Relaxed structures from a DFT study of Ag on Ga's site in Ga2O3 (R-3c)

They can include metastable forms and reference structures, such as a clean host or a free molecule. Learned potentials proposed many of the starting structures, and made any amorphous part.

A periodic cell (AgGa75O114, charge +2), relaxed in r2SCAN:
190
Lattice="7.4783 10.0743 4.4812 12.4638 -1.4392 -4.4812 -4.9855 11.5135 -4.4812" pbc="T T T"
O 8.267 8.49 -7.822
O 5.713 10.183 -7.824
O 8.456 11.549 -7.824
Ag 7.479 10.075 -6.888
Ga 7.484 7.115 -6.438
Ga 4.913 11.55 -6.438
Ga 10.039 11.558 -6.438
O 9.211 4.456 -5.608
O 6.493 5.738 -5.599
O 11.48 5.766 -5.602
O 4.234 7.07 -5.604
O 9.207 7.069 -5.602
O 6.745 8.728 -5.561
O 1.748 8.763 -5.602
O 11.703 8.767 -5.604
O 4.012 10.079 -5.602
O 9.011 10.112 -5.561
O 1.747 11.383 -5.607
O 6.678 11.384 -5.562
O 11.726 11.388 -5.599
O 4.217 13.096 -5.598
O 9.216 13.073 -5.602
O 6.499 14.386 -5.604
O 11.478 14.383 -5.608
O 9.209 15.693 -5.602
Ga 7.479 4.304 -4.768
Ga 12.463 4.329 -4.782
Ga 0.011 8.63 -4.782
Ga 2.481 12.959 -4.768
Ga 12.475 12.96 -4.768
Ga 9.962 17.263 -4.782
Ga 4.928 8.637 -4.746
Ga 9.999 8.584 -4.746
Ga 7.509 13.002 -4.746
Ga 12.432 1.471 -4.216
Ga 9.969 5.741 -4.184
Ga 4.984 5.752 -4.186
Ga -2.449 10.086 -4.216
Ga 2.481 10.085 -4.183
Ga 12.47 10.075 -4.186
Ga 4.983 14.396 -4.185
Ga 9.987 14.398 -4.184
Ga 12.453 18.666 -4.216
Ga 7.479 10.074 -4.008
O 8.468 -0.02 -3.373
O 10.717 1.296 -3.354
O 8.234 3 -3.361
O 13.212 3.006 -3.363
O 5.968 4.319 -3.359
O 10.953 4.311 -3.365
O 3.252 5.632 -3.359
O 8.235 5.621 -3.361
O 13.217 5.625 -3.36
O 0.756 7.33 -3.36
O 5.754 7.34 -3.383
O 10.722 7.317 -3.353
O -1.51 8.643 -3.364
O 3.469 8.644 -3.353
O 8.465 8.616 -3.354
O 13.44 8.634 -3.359
O 0.751 9.948 -3.364
O 5.724 9.95 -3.354
O 10.71 9.948 -3.383
O 3.244 11.646 -3.361
O 13.218 11.643 -3.359
O -1.743 11.659 -3.354
O 8.248 11.657 -3.354
O 5.972 12.935 -3.383
O 0.974 12.958 -3.361
O 10.957 12.956 -3.362
O -1.758 14.265 -3.373
O 3.25 14.26 -3.359
O 8.245 14.262 -3.354
O 13.228 14.265 -3.361
O 5.746 15.957 -3.359
O 10.733 15.964 -3.365
O 15.727 15.978 -3.373
O 8.463 17.269 -3.36
O 13.462 17.268 -3.354
O 10.733 18.574 -3.363
Ga 4.989 2.882 -2.54
Ga 9.968 2.887 -2.536
Ga 14.945 2.895 -2.539
Ga -2.472 7.198 -2.538
Ga 2.49 7.195 -2.531
Ga 7.479 7.174 -2.518
Ga 12.467 7.193 -2.531
Ga 0.01 11.512 -2.536
Ga 4.967 11.525 -2.518
Ga 9.991 11.524 -2.518
Ga 14.953 11.514 -2.54
Ga 2.494 15.827 -2.54
Ga 7.48 15.835 -2.531
Ga 12.458 15.824 -2.536
Ga 9.963 20.13 -2.538
Ga 4.998 -0.003 -1.957
Ga 17.446 12.964 -1.957
Ga -0.008 17.261 -1.957
Ga 2.493 4.32 -1.945
Ga 7.479 4.313 -1.943
Ga 12.457 4.322 -1.949
Ga 0.008 8.639 -1.949
Ga 4.982 8.635 -1.922
Ga 9.973 8.631 -1.922
Ga 14.955 8.633 -1.945
Ga 2.489 12.955 -1.942
Ga 7.481 12.956 -1.922
Ga 12.468 12.955 -1.943
Ga 4.988 17.269 -1.945
Ga 9.971 17.261 -1.949
O 4.245 1.565 -1.126
O 1.507 2.87 -1.112
O 6.495 2.88 -1.12
O -0.759 4.193 -1.125
O 4.225 4.183 -1.117
O 9.217 4.187 -1.12
O 1.736 5.886 -1.12
O 6.719 5.886 -1.122
O 11.706 5.887 -1.118
O 16.691 5.88 -1.125
O 4.006 7.194 -1.122
O 8.988 7.194 -1.113
O 13.977 7.194 -1.12
O 1.739 8.507 -1.119
O 6.725 8.508 -1.125
O 11.71 8.507 -1.122
O 16.704 8.504 -1.112
O 4.23 10.207 -1.114
O 9.212 10.204 -1.125
O 14.207 10.202 -1.117
O 1.511 11.512 -1.12
O 6.499 11.51 -1.125
O 11.486 11.511 -1.122
O 16.464 11.528 -1.126
O 4.231 12.826 -1.121
O 9.219 12.821 -1.114
O 14.201 12.82 -1.12
O 1.74 14.522 -1.121
O 6.72 14.521 -1.123
O 11.707 14.523 -1.121
O 4.003 15.837 -1.117
O 8.991 15.828 -1.119
O 1.727 17.129 -1.126
O 6.723 17.142 -1.119
O 4.225 18.848 -1.112
O 6.504 20.15 -1.125
Ga 2.521 1.438 -0.337
Ga 4.982 5.753 -0.298
Ga 9.972 5.754 -0.29
Ga 2.491 10.075 -0.291
Ga 7.479 10.074 -0.285
Ga 12.47 10.072 -0.298
Ga 17.438 10.099 -0.337
Ga 4.985 14.397 -0.298
Ga 9.974 14.393 -0.291
Ga 2.478 18.686 -0.337
Ga 4.989 2.885 0.288
Ga 2.488 7.198 0.296
Ga 7.478 7.192 0.3
Ga 12.464 7.19 0.296
Ga 4.983 11.516 0.301
Ga 9.975 11.515 0.3
Ga 14.95 11.513 0.289
Ga 2.497 15.825 0.289
Ga 7.484 15.834 0.296
O 5.739 4.447 1.119
O 3.471 5.759 1.117
O 8.46 5.757 1.127
O 5.742 7.065 1.121
O 10.727 7.064 1.124
O 3.248 8.766 1.123
O 8.233 8.764 1.126
O 13.22 8.761 1.118
O 5.967 10.076 1.126
O 10.953 10.075 1.12
O 3.25 11.383 1.127
O 8.237 11.382 1.126
O 13.222 11.381 1.119
O 5.741 13.083 1.121
O 10.727 13.082 1.127
O 3.475 14.394 1.119
O 8.461 14.392 1.123
O 5.746 15.703 1.117
Ga 4.986 8.633 1.932
Ga 9.974 8.636 1.932
Ga 7.477 12.954 1.933
Ga 7.479 10.074 2.535
O 6.502 8.635 3.373
O 9.213 9.948 3.374
O 6.721 11.639 3.373

A periodic cell (AgGa75O114, charge -1, atomic moments summing to 0.9 μB), relaxed in r2SCAN:
190
Lattice="7.4783 10.0743 4.4812 12.4638 -1.4392 -4.4812 -4.9855 11.5135 -4.4812" pbc="T T T"
O 8.324 8.334 -7.891
O 5.431 10.242 -7.9
O 8.588 11.669 -7.89
Ag 7.471 10.072 -7.131
Ga 7.489 7.196 -6.426
Ga 4.969 11.505 -6.447
Ga 9.962 11.502 -6.409
O 9.214 4.444 -5.599
O 6.494 5.751 -5.602
O 11.487 5.757 -5.606
O 4.219 7.065 -5.599
O 9.231 7.062 -5.592
O 1.73 8.764 -5.606
O 11.73 8.758 -5.592
O 3.981 10.073 -5.589
O 1.718 11.387 -5.592
O 11.727 11.387 -5.601
O 4.221 13.089 -5.604
O 9.216 13.1 -5.595
O 6.494 14.405 -5.599
O 11.488 14.401 -5.596
O 9.209 15.704 -5.607
O 6.722 8.69 -5.517
O 6.665 11.432 -5.537
O 9.121 10.135 -5.406
Ga 7.477 4.323 -4.778
Ga 12.461 4.325 -4.779
Ga 0.008 8.631 -4.779
Ga 4.979 8.636 -4.765
Ga 2.49 12.952 -4.783
Ga 7.476 12.967 -4.764
Ga 12.464 12.956 -4.782
Ga 9.952 17.266 -4.779
Ga 10.001 8.632 -4.741
Ga 12.449 1.462 -4.198
Ga 4.983 5.759 -4.19
Ga 9.967 5.759 -4.189
Ga -2.454 10.068 -4.201
Ga 2.492 10.078 -4.191
Ga 7.503 10.078 -4.237
Ga 12.468 10.08 -4.184
Ga 4.981 14.391 -4.192
Ga 9.969 14.392 -4.189
Ga 12.424 18.692 -4.194
O 10.72 1.323 -3.364
O 8.225 3.025 -3.365
O 13.219 3.032 -3.369
O 5.961 4.321 -3.362
O 10.944 4.321 -3.365
O 3.246 5.631 -3.363
O 8.229 5.635 -3.362
O 13.216 5.636 -3.366
O 0.765 7.322 -3.365
O -1.486 8.618 -3.367
O 3.47 8.639 -3.356
O 13.443 8.631 -3.365
O 0.761 9.948 -3.361
O 5.752 9.939 -3.352
O -1.728 11.636 -3.352
O 3.254 11.645 -3.363
O 13.222 11.652 -3.364
O 10.948 12.95 -3.365
O 0.989 12.955 -3.363
O 3.246 14.266 -3.365
O 8.235 14.271 -3.356
O 13.214 14.263 -3.364
O 5.737 15.96 -3.361
O 10.724 15.958 -3.361
O 8.44 17.263 -3.364
O 13.436 17.276 -3.357
O 10.677 18.564 -3.369
O 8.359 0.067 -3.344
O 5.727 7.311 -3.334
O 10.729 7.317 -3.349
O 8.468 8.637 -3.326
O 10.781 9.934 -3.286
O 8.219 11.659 -3.331
O 5.957 12.975 -3.338
O -1.678 14.29 -3.345
O 15.71 15.911 -3.348
Ga 4.975 2.89 -2.532
Ga 9.964 2.878 -2.538
Ga 14.959 2.873 -2.539
Ga -2.493 7.196 -2.536
Ga 2.496 7.2 -2.535
Ga 7.477 7.207 -2.536
Ga 12.459 7.197 -2.53
Ga 0.003 11.517 -2.533
Ga 4.996 11.508 -2.546
Ga 9.964 11.506 -2.541
Ga 14.95 11.511 -2.539
Ga 2.498 15.833 -2.534
Ga 7.473 15.828 -2.533
Ga 12.464 15.836 -2.537
Ga 9.964 20.162 -2.546
Ga 2.494 4.329 -1.955
Ga 7.477 4.327 -1.951
Ga 12.459 4.321 -1.954
Ga 0.005 8.635 -1.951
Ga 14.93 8.638 -1.964
Ga 2.499 12.951 -1.954
Ga 12.452 12.956 -1.953
Ga 4.988 17.263 -1.954
Ga 9.964 17.272 -1.952
Ga 4.979 0.006 -1.948
Ga 4.989 8.638 -1.945
Ga 9.966 8.637 -1.928
Ga 7.477 12.952 -1.941
Ga 17.444 12.952 -1.946
Ga -0.002 17.276 -1.943
O 1.517 2.901 -1.155
O 16.652 8.503 -1.187
O 4.241 18.823 -1.156
O 4.233 1.578 -1.119
O 6.498 2.885 -1.124
O -0.76 4.198 -1.127
O 4.232 4.199 -1.125
O 9.21 4.192 -1.123
O 1.736 5.893 -1.123
O 6.72 5.889 -1.117
O 11.702 5.882 -1.122
O 16.678 5.886 -1.121
O 4.003 7.198 -1.119
O 8.988 7.195 -1.109
O 13.962 7.194 -1.125
O 1.737 8.506 -1.127
O 6.718 8.506 -1.107
O 11.703 8.498 -1.107
O 4.23 10.204 -1.123
O 9.209 10.207 -1.105
O 14.176 10.21 -1.137
O 1.52 11.515 -1.123
O 6.494 11.516 -1.111
O 11.477 11.523 -1.114
O 16.452 11.519 -1.125
O 4.23 12.825 -1.123
O 9.213 12.827 -1.116
O 14.19 12.832 -1.125
O 1.74 14.521 -1.124
O 6.721 14.523 -1.117
O 11.703 14.523 -1.122
O 4.008 15.825 -1.125
O 8.989 15.833 -1.122
O 1.737 17.139 -1.12
O 6.723 17.137 -1.122
O 6.504 20.144 -1.126
Ga 2.503 1.467 -0.295
Ga 4.984 5.764 -0.293
Ga 9.969 5.757 -0.295
Ga 2.493 10.073 -0.303
Ga 7.473 10.077 -0.286
Ga 12.449 10.075 -0.297
Ga 17.4 10.062 -0.305
Ga 4.986 14.39 -0.295
Ga 9.967 14.395 -0.297
Ga 2.505 18.702 -0.301
Ga 5.005 2.891 0.298
Ga 2.488 7.195 0.292
Ga 7.475 7.198 0.299
Ga 12.459 7.196 0.297
Ga 4.982 11.517 0.291
Ga 9.967 11.519 0.295
Ga 14.917 11.543 0.29
Ga 2.49 15.818 0.295
Ga 7.478 15.834 0.295
O 5.753 4.463 1.12
O 3.473 5.761 1.12
O 8.455 5.754 1.115
O 5.737 7.076 1.128
O 10.726 7.066 1.114
O 3.24 8.76 1.1
O 8.226 8.765 1.127
O 13.204 8.77 1.119
O 5.962 10.08 1.12
O 10.939 10.075 1.124
O 3.24 11.391 1.102
O 8.233 11.386 1.125
O 13.186 11.399 1.116
O 5.741 13.083 1.124
O 10.724 13.09 1.116
O 3.473 14.381 1.117
O 8.454 14.398 1.112
O 5.742 15.7 1.119
Ga 4.971 8.649 1.943
Ga 9.962 8.633 1.945
Ga 7.48 12.953 1.946
Ga 7.473 10.078 2.552
O 6.49 8.641 3.375
O 9.217 9.949 3.369
O 6.711 11.646 3.37

A periodic cell (AgGa75O114, charge +1, atomic moments summing to 0.9 μB), relaxed in r2SCAN:
190
Lattice="7.4783 10.0743 4.4812 12.4638 -1.4392 -4.4812 -4.9855 11.5135 -4.4812" pbc="T T T"
O 5.586 10.216 -7.874
O 8.272 8.466 -7.846
O 8.485 11.559 -7.842
Ag 7.48 10.073 -6.933
Ga 4.922 11.53 -6.459
Ga 7.489 7.134 -6.436
Ga 10.02 11.531 -6.411
O 9.211 4.45 -5.606
O 6.495 5.746 -5.601
O 11.482 5.76 -5.6
O 4.233 7.073 -5.603
O 9.215 7.069 -5.601
O 6.746 8.726 -5.573
O 1.739 8.762 -5.6
O 11.718 8.761 -5.598
O 4.002 10.077 -5.6
O 1.733 11.382 -5.6
O 6.686 11.393 -5.582
O 11.733 11.386 -5.594
O 4.221 13.085 -5.603
O 9.216 13.077 -5.601
O 6.498 14.387 -5.601
O 11.481 14.388 -5.602
O 9.209 15.694 -5.601
O 9.08 10.124 -5.462
Ga 7.479 4.31 -4.769
Ga 12.463 4.322 -4.778
Ga 0.006 8.629 -4.778
Ga 4.95 8.643 -4.76
Ga 2.485 12.953 -4.774
Ga 7.501 12.987 -4.757
Ga 12.474 12.959 -4.77
Ga 9.955 17.264 -4.779
Ga 10.009 8.6 -4.743
Ga 12.434 1.461 -4.209
Ga 9.967 5.745 -4.185
Ga 4.983 5.755 -4.187
Ga -2.455 10.078 -4.209
Ga 2.484 10.081 -4.185
Ga 12.473 10.078 -4.18
Ga 4.982 14.39 -4.188
Ga 9.981 14.395 -4.183
Ga 12.431 18.683 -4.209
Ga 7.51 10.075 -4.085
O 8.419 0.007 -3.364
O 10.716 1.306 -3.359
O 8.23 3.007 -3.36
O 13.213 3.005 -3.363
O 5.963 4.32 -3.359
O 10.949 4.312 -3.364
O 3.251 5.63 -3.36
O 8.233 5.624 -3.359
O 13.217 5.624 -3.36
O 0.758 7.325 -3.36
O 5.752 7.336 -3.377
O 10.725 7.314 -3.354
O -1.507 8.635 -3.363
O 3.474 8.642 -3.357
O 13.442 8.63 -3.362
O 0.754 9.944 -3.363
O 5.748 9.946 -3.369
O 3.248 11.643 -3.361
O 13.222 11.649 -3.358
O 5.97 12.939 -3.376
O 0.977 12.953 -3.359
O 10.955 12.954 -3.36
O -1.744 14.261 -3.357
O 3.248 14.26 -3.363
O 8.24 14.264 -3.356
O 13.225 14.269 -3.36
O 5.738 15.954 -3.359
O 10.728 15.962 -3.362
O 15.723 15.97 -3.367
O 8.452 17.265 -3.359
O 13.453 17.277 -3.356
O 10.708 18.571 -3.364
O 8.466 8.618 -3.341
O 10.742 9.94 -3.336
O -1.744 11.647 -3.346
O 8.239 11.661 -3.347
Ga 4.983 2.883 -2.533
Ga 9.967 2.882 -2.536
Ga 14.948 2.885 -2.537
Ga -2.477 7.194 -2.536
Ga 2.493 7.194 -2.533
Ga 7.479 7.182 -2.521
Ga 12.464 7.192 -2.53
Ga 0.009 11.509 -2.532
Ga 4.979 11.514 -2.531
Ga 9.986 11.517 -2.522
Ga 14.955 11.512 -2.537
Ga 2.492 15.827 -2.537
Ga 7.474 15.832 -2.531
Ga 12.459 15.831 -2.537
Ga 9.955 20.139 -2.539
Ga 4.987 0 -1.952
Ga 14.941 8.634 -1.953
Ga 17.444 12.954 -1.95
Ga -0.007 17.266 -1.95
Ga 2.492 4.319 -1.944
Ga 7.475 4.314 -1.944
Ga 12.457 4.318 -1.949
Ga 0.007 8.634 -1.947
Ga 4.986 8.632 -1.935
Ga 9.971 8.631 -1.922
Ga 2.493 12.953 -1.946
Ga 7.48 12.954 -1.931
Ga 12.464 12.955 -1.943
Ga 4.985 17.267 -1.944
Ga 9.967 17.266 -1.948
O 4.235 1.566 -1.117
O 1.508 2.874 -1.116
O 6.494 2.878 -1.119
O -0.76 4.191 -1.125
O 4.225 4.184 -1.115
O 9.214 4.185 -1.121
O 1.735 5.886 -1.12
O 6.719 5.885 -1.12
O 11.703 5.881 -1.119
O 16.684 5.88 -1.121
O 4.007 7.192 -1.123
O 8.988 7.191 -1.109
O 13.969 7.192 -1.121
O 1.74 8.502 -1.124
O 6.722 8.504 -1.12
O 11.705 8.499 -1.114
O 16.675 8.498 -1.146
O 4.232 10.203 -1.123
O 9.21 10.205 -1.117
O 14.192 10.205 -1.125
O 1.518 11.511 -1.122
O 6.497 11.51 -1.124
O 11.482 11.517 -1.113
O 16.461 11.517 -1.122
O 4.233 12.824 -1.125
O 9.217 12.823 -1.114
O 14.198 12.825 -1.119
O 1.741 14.522 -1.119
O 6.721 14.519 -1.121
O 11.706 14.525 -1.121
O 4.003 15.832 -1.118
O 8.99 15.83 -1.119
O 1.729 17.135 -1.121
O 6.721 17.139 -1.118
O 4.224 18.841 -1.118
O 6.5 20.147 -1.121
Ga 2.51 1.44 -0.315
Ga 4.982 5.754 -0.294
Ga 9.969 5.751 -0.29
Ga 2.494 10.071 -0.297
Ga 7.476 10.074 -0.288
Ga 12.46 10.071 -0.296
Ga 17.424 10.07 -0.326
Ga 4.985 14.393 -0.296
Ga 9.971 14.393 -0.291
Ga 2.477 18.7 -0.326
Ga 4.987 2.88 0.296
Ga 2.489 7.195 0.295
Ga 7.476 7.193 0.302
Ga 12.459 7.191 0.298
Ga 4.982 11.515 0.295
Ga 9.97 11.516 0.301
Ga 14.936 11.521 0.291
Ga 2.496 15.827 0.292
Ga 7.48 15.831 0.297
O 5.738 4.447 1.122
O 3.47 5.755 1.12
O 8.456 5.754 1.125
O 5.739 7.067 1.124
O 10.723 7.062 1.125
O 3.243 8.762 1.113
O 8.228 8.765 1.128
O 13.209 8.763 1.122
O 5.966 10.077 1.122
O 10.945 10.073 1.124
O 3.245 11.385 1.115
O 8.233 11.381 1.127
O 13.208 11.386 1.121
O 5.74 13.081 1.121
O 10.724 13.085 1.127
O 3.474 14.393 1.119
O 8.459 14.391 1.123
O 5.743 15.7 1.12
Ga 4.978 8.639 1.934
Ga 9.967 8.634 1.939
Ga 7.476 12.951 1.939
Ga 7.476 10.075 2.538
O 6.492 8.641 3.37
O 9.213 9.945 3.374
O 6.717 11.64 3.37

A periodic cell (AgGa31O48, charge +2), relaxed in HSE06:
80
Lattice="-4.9855 -8.6352 0 -9.971 0 0 -4.9855 -2.8784 -8.9624" pbc="T T T"
Ga -14.957 -8.635 -8.691
Ga -10.001 -8.612 -8.7
Ga -7.483 -4.355 -8.701
Ga -12.428 -4.303 -8.7
O -13.967 -10.088 -7.868
O -16.708 -8.76 -7.871
O -11.718 -8.776 -7.855
O -14.192 -7.05 -7.87
O -9.224 -7.069 -7.86
O -6.48 -5.759 -7.855
O -11.482 -5.748 -7.862
O -9.205 -4.45 -7.859
O -11.715 -2.731 -7.853
O -9.015 -10.072 -7.825
O -14.183 -4.429 -7.822
O -6.709 -2.772 -7.827
Ga -12.444 -7.187 -7.039
Ga -7.495 -7.183 -7.04
Ga -9.973 -2.899 -7.039
Ag -4.985 -2.88 -6.858
Ga -17.379 -10.022 -6.455
Ga -12.543 -10.039 -6.454
Ga -14.948 -5.843 -6.452
Ga -9.971 -5.757 -6.442
O -15.693 -10.202 -5.618
O -10.765 -10.214 -5.598
O -13.234 -8.492 -5.617
O -8.233 -8.511 -5.62
O -15.944 -7.214 -5.615
O -10.949 -7.199 -5.619
O -13.224 -5.888 -5.62
O -8.232 -5.884 -5.62
O -10.733 -4.191 -5.621
O -5.712 -4.213 -5.594
O -8.456 -2.875 -5.62
O -13.439 -2.838 -5.593
Ga -14.956 -8.636 -4.765
Ga -9.937 -8.584 -4.769
Ga -12.436 -4.373 -4.768
Ga -7.539 -4.315 -4.768
Ga -12.465 -7.213 -4.199
Ga -7.463 -7.189 -4.199
Ga -9.984 -2.868 -4.2
Ga -4.985 -2.878 -4.011
O -11.468 -8.657 -3.404
O -6.495 -8.63 -3.368
O -14.195 -7.328 -3.367
O -9.198 -7.322 -3.37
O -11.715 -5.641 -3.369
O -6.713 -5.604 -3.402
O -9 -4.304 -3.371
O -4.001 -4.336 -3.368
O -11.73 -3.01 -3.402
O -6.738 -3.003 -3.366
O -9.221 -1.309 -3.368
O -4.214 -1.298 -3.367
Ga -9.971 -5.757 -2.565
Ga -2.469 -1.437 -2.551
Ga -4.993 -5.778 -2.55
Ga -7.493 -1.423 -2.55
Ga -14.956 -8.635 -1.949
Ga -9.953 -8.636 -1.943
Ga -12.472 -4.333 -1.942
Ga -7.486 -4.303 -1.942
O -13.217 -8.762 -1.126
O -8.216 -8.767 -1.115
O -10.712 -7.072 -1.141
O -5.748 -7.069 -1.127
O -13.455 -5.773 -1.114
O -8.465 -5.743 -1.142
O -10.736 -4.462 -1.143
O -5.744 -4.445 -1.144
O -3.252 -2.757 -1.143
O -8.244 -2.733 -1.117
O -10.948 -1.444 -1.127
O -5.96 -1.439 -1.143
Ga -12.436 -7.201 -0.351
Ga -7.488 -7.17 -0.351
Ga -9.99 -2.901 -0.352
Ga -4.985 -2.879 -0.305

A periodic cell (AgGa31O48, charge +1, net moment 1 μB), relaxed in HSE06:
80
Lattice="-4.9855 -8.6352 0 -9.971 0 0 -4.9855 -2.8784 -8.9624" pbc="T T T"
Ga -14.965 -8.63 -8.675
Ga -9.994 -8.621 -8.685
Ga -12.431 -4.312 -8.689
Ga -7.501 -4.34 -8.686
O -14.193 -7.055 -7.856
O -11.483 -5.757 -7.852
O -6.861 -2.734 -7.875
O -14.011 -10.064 -7.85
O -8.977 -10.052 -7.837
O -16.702 -8.762 -7.848
O -11.713 -8.767 -7.847
O -9.22 -7.07 -7.848
O -6.489 -5.752 -7.844
O -14.169 -4.466 -7.841
O -9.227 -4.452 -7.849
O -11.718 -2.744 -7.832
Ga -12.449 -7.193 -7.026
Ga -7.487 -7.19 -7.028
Ga -9.973 -2.888 -7.022
Ag -4.977 -2.886 -6.932
Ga -12.524 -10.057 -6.461
Ga -17.399 -10.052 -6.416
Ga -14.943 -5.825 -6.442
Ga -9.967 -5.757 -6.435
O -15.689 -10.206 -5.595
O -10.749 -10.211 -5.607
O -13.223 -8.5 -5.608
O -8.231 -8.507 -5.607
O -15.936 -7.211 -5.606
O -10.945 -7.198 -5.61
O -13.216 -5.888 -5.606
O -8.225 -5.884 -5.612
O -10.715 -4.195 -5.6
O -5.707 -4.213 -5.595
O -8.453 -2.878 -5.602
O -13.359 -2.83 -5.473
Ga -14.948 -8.637 -4.766
Ga -9.947 -8.604 -4.772
Ga -12.426 -4.354 -4.754
Ga -7.508 -4.314 -4.769
Ga -12.461 -7.206 -4.193
Ga -7.465 -7.192 -4.19
Ga -9.97 -2.873 -4.183
Ga -4.953 -2.881 -4.083
O -11.475 -8.651 -3.388
O -6.49 -8.632 -3.364
O -14.191 -7.329 -3.36
O -9.205 -7.319 -3.373
O -11.705 -5.638 -3.358
O -6.709 -5.615 -3.384
O -8.985 -4.313 -3.36
O -6.714 -3.01 -3.373
O -9.212 -1.308 -3.358
O -4.225 -1.294 -3.359
O -3.992 -4.337 -3.347
O -11.691 -3.015 -3.337
Ga -9.965 -5.76 -2.547
Ga -4.983 -5.773 -2.539
Ga -7.481 -1.439 -2.547
Ga -2.479 -1.435 -2.542
Ga -14.952 -8.636 -1.94
Ga -9.972 -8.637 -1.949
Ga -12.464 -4.325 -1.93
Ga -7.478 -4.318 -1.942
O -13.213 -8.766 -1.118
O -8.244 -8.773 -1.147
O -10.728 -7.072 -1.133
O -5.745 -7.07 -1.12
O -13.448 -5.766 -1.113
O -8.461 -5.757 -1.13
O -10.725 -4.459 -1.12
O -5.741 -4.45 -1.129
O -3.255 -2.754 -1.124
O -8.237 -2.747 -1.127
O -10.951 -1.432 -1.11
O -5.968 -1.445 -1.131
Ga -12.45 -7.2 -0.316
Ga -7.496 -7.202 -0.328
Ga -9.981 -2.884 -0.328
Ga -4.988 -2.883 -0.297

A periodic cell (AgGa31O48, net moment 2 μB), relaxed in HSE06:
80
Lattice="-4.9855 -8.6352 0 -9.971 0 0 -4.9855 -2.8784 -8.9624" pbc="T T T"
Ga -14.954 -8.637 -8.668
Ga -9.977 -8.612 -8.682
Ga -12.434 -4.322 -8.683
Ga -7.493 -4.338 -8.683
O -8.91 -9.967 -7.88
O -11.473 -5.769 -7.85
O -14.141 -4.572 -7.879
O -6.852 -2.736 -7.881
O -14 -10.067 -7.84
O -11.7 -8.766 -7.839
O -16.67 -8.743 -7.841
O -14.192 -7.093 -7.841
O -9.209 -7.054 -7.849
O -6.495 -5.754 -7.84
O -9.223 -4.448 -7.848
O -11.709 -2.75 -7.839
Ga -12.457 -7.198 -7.022
Ga -7.477 -7.191 -7.022
Ga -9.971 -2.882 -7.022
Ag -4.981 -2.882 -7.001
Ga -17.424 -10.052 -6.437
Ga -12.494 -10.068 -6.437
Ga -14.946 -5.791 -6.436
Ga -9.969 -5.758 -6.435
O -15.703 -10.205 -5.6
O -13.224 -8.504 -5.599
O -8.233 -8.504 -5.599
O -15.936 -7.205 -5.598
O -10.948 -7.193 -5.603
O -13.213 -5.891 -5.599
O -8.236 -5.891 -5.605
O -10.724 -4.195 -5.604
O -8.461 -2.883 -5.598
O -10.788 -10.171 -5.529
O -5.738 -4.262 -5.529
O -13.382 -2.843 -5.529
Ga -14.954 -8.637 -4.774
Ga -9.963 -8.614 -4.768
Ga -12.445 -4.336 -4.768
Ga -7.499 -4.326 -4.768
Ga -12.465 -7.199 -4.188
Ga -7.473 -7.198 -4.188
Ga -9.969 -2.876 -4.188
Ga -4.982 -2.878 -4.161
O -6.494 -8.635 -3.362
O -14.197 -7.327 -3.361
O -9.213 -7.32 -3.368
O -11.701 -5.628 -3.367
O -8.992 -4.323 -3.368
O -3.995 -4.316 -3.358
O -6.72 -3.017 -3.358
O -9.215 -1.308 -3.362
O -4.232 -1.304 -3.357
O -11.488 -8.628 -3.348
O -6.724 -5.637 -3.347
O -11.693 -3.005 -3.347
Ga -9.969 -5.758 -2.539
Ga -4.976 -5.76 -2.545
Ga -7.481 -1.447 -2.545
Ga -2.492 -1.434 -2.545
Ga -14.954 -8.636 -1.939
Ga -9.978 -8.637 -1.947
Ga -12.456 -4.311 -1.948
Ga -7.472 -4.327 -1.947
O -13.22 -8.771 -1.115
O -8.246 -8.768 -1.149
O -10.731 -7.067 -1.125
O -5.738 -7.071 -1.116
O -8.456 -5.764 -1.124
O -13.436 -5.745 -1.147
O -5.734 -4.45 -1.123
O -10.719 -4.448 -1.126
O -8.226 -2.763 -1.149
O -3.25 -2.749 -1.123
O -10.95 -1.436 -1.115
O -5.966 -1.446 -1.123
Ga -12.464 -7.186 -0.312
Ga -7.486 -7.206 -0.311
Ga -9.959 -2.884 -0.313
Ga -4.983 -2.88 -0.297
